Relaxed structures: Ta3Au

In Ta3Au, one Au atom in 8 was replaced by Na, Nb or Ir. All runs used one cell of 32 atoms, in which the atoms and the lattice relaxed.

Ta3Au (Pm-3n), relaxed in BEEF-vdW (VASP):
{"group": "Pm-3n", "cell": {"a": 5.25}, "sites": [["Au", "2a", 0, 0, 0], ["Ta", "6c", 0, 0.5, 0.25]]}

Na substituting for Au in Ta3Au (Pm-3n), 1 in 8, relaxed in r2SCAN (our DFT code):
{"group": "Im-3", "cell": {"a": 10.432}, "sites": [["Au", "6b", 0, 0, 0.5], ["Au", "8c", 0.25, 0.25, 0.25], ["Na", "2a", 0, 0, 0], ["Ta", "24g", 0, 0.2478, 0.1276], ["Ta", "24g", 0, 0.2532, 0.3761]]}

Na substituting for Au in Ta3Au (Pm-3n), 1 in 8, relaxed in PBEsol (our DFT code):
{"group": "Im-3", "cell": {"a": 10.37}, "sites": [["Au", "6b", 0, 0, 0.5], ["Au", "8c", 0.25, 0.25, 0.25], ["Na", "2a", 0, 0, 0], ["Ta", "24g", 0, 0.2505, 0.127], ["Ta", "24g", 0, 0.2517, 0.3755]]}

Na substituting for Au in Ta3Au (Pm-3n), 1 in 8, relaxed in BEEF-vdW (VASP):
{"group": "Im-3", "cell": {"a": 10.514}, "sites": [["Au", "6b", 0, 0, 0.5], ["Au", "8c", 0.25, 0.25, 0.25], ["Na", "2a", 0, 0, 0], ["Ta", "24g", 0, 0.249, 0.127], ["Ta", "24g", 0, 0.2526, 0.3757]]}

Na substituting for Au in Ta3Au (Pm-3n), 1 in 8, relaxed in r2SCAN+SOC (our DFT code):
{"group": "Im-3", "cell": {"a": 10.423}, "sites": [["Au", "6b", 0, 0, 0.5], ["Au", "8c", 0.25, 0.25, 0.25], ["Na", "2a", 0, 0, 0], ["Ta", "24g", 0, 0.2494, 0.1272], ["Ta", "24g", 0, 0.2524, 0.3759]]}

Nb substituting for Au in Ta3Au (Pm-3n), 1 in 8, relaxed in r2SCAN (our DFT code):
{"group": "Im-3", "cell": {"a": 10.434}, "sites": [["Au", "6b", 0, 0, 0.5], ["Au", "8c", 0.25, 0.25, 0.25], ["Nb", "2a", 0, 0, 0], ["Ta", "24g", 0, 0.2474, 0.1253], ["Ta", "24g", 0, 0.2522, 0.3759]]}

Nb substituting for Au in Ta3Au (Pm-3n), 1 in 8, relaxed in PBEsol (our DFT code):
{"group": "Im-3", "cell": {"a": 10.369}, "sites": [["Au", "6b", 0, 0, 0.5], ["Au", "8c", 0.25, 0.25, 0.25], ["Nb", "2a", 0, 0, 0], ["Ta", "24g", 0, 0.2483, 0.1248], ["Ta", "24g", 0, 0.2518, 0.3757]]}

Nb substituting for Au in Ta3Au (Pm-3n), 1 in 8, relaxed in BEEF-vdW (VASP):
{"group": "Im-3", "cell": {"a": 10.511}, "sites": [["Au", "6b", 0, 0, 0.5], ["Au", "8c", 0.25, 0.25, 0.25], ["Nb", "2a", 0, 0, 0], ["Ta", "24g", 0, 0.2472, 0.125], ["Ta", "24g", 0, 0.2519, 0.3757]]}

Nb substituting for Au in Ta3Au (Pm-3n), 1 in 8, relaxed in r2SCAN+SOC (our DFT code):
{"group": "Im-3", "cell": {"a": 10.424}, "sites": [["Au", "6b", 0, 0, 0.5], ["Au", "8c", 0.25, 0.25, 0.25], ["Nb", "2a", 0, 0, 0], ["Ta", "24g", 0, 0.2477, 0.1253], ["Ta", "24g", 0, 0.2523, 0.3758]]}

Ir substituting for Au in Ta3Au (Pm-3n), 1 in 8, relaxed in r2SCAN (our DFT code):
{"group": "Im-3", "cell": {"a": 10.403}, "sites": [["Au", "6b", 0, 0, 0.5], ["Au", "8c", 0.25, 0.25, 0.25], ["Ir", "2a", 0, 0, 0], ["Ta", "24g", 0, 0.2467, 0.1235], ["Ta", "24g", 0, 0.2495, 0.3746]]}

Ir substituting for Au in Ta3Au (Pm-3n), 1 in 8, relaxed in PBEsol (our DFT code):
{"group": "Im-3", "cell": {"a": 10.34}, "sites": [["Au", "6b", 0, 0, 0.5], ["Au", "8c", 0.25, 0.25, 0.25], ["Ir", "2a", 0, 0, 0], ["Ta", "24g", 0, 0.2469, 0.1235], ["Ta", "24g", 0, 0.2494, 0.3748]]}

Ir substituting for Au in Ta3Au (Pm-3n), 1 in 8, relaxed in BEEF-vdW (VASP):
{"group": "Im-3", "cell": {"a": 10.482}, "sites": [["Au", "6b", 0, 0, 0.5], ["Au", "8c", 0.25, 0.25, 0.25], ["Ir", "2a", 0, 0, 0], ["Ta", "24g", 0, 0.2463, 0.1236], ["Ta", "24g", 0, 0.2495, 0.3747]]}

Ir substituting for Au in Ta3Au (Pm-3n), 1 in 8, relaxed in r2SCAN+SOC (our DFT code):
{"group": "Im-3", "cell": {"a": 10.393}, "sites": [["Au", "6b", 0, 0, 0.5], ["Au", "8c", 0.25, 0.25, 0.25], ["Ir", "2a", 0, 0, 0], ["Ta", "24g", 0, 0.2466, 0.1237], ["Ta", "24g", 0, 0.2497, 0.3747]]}
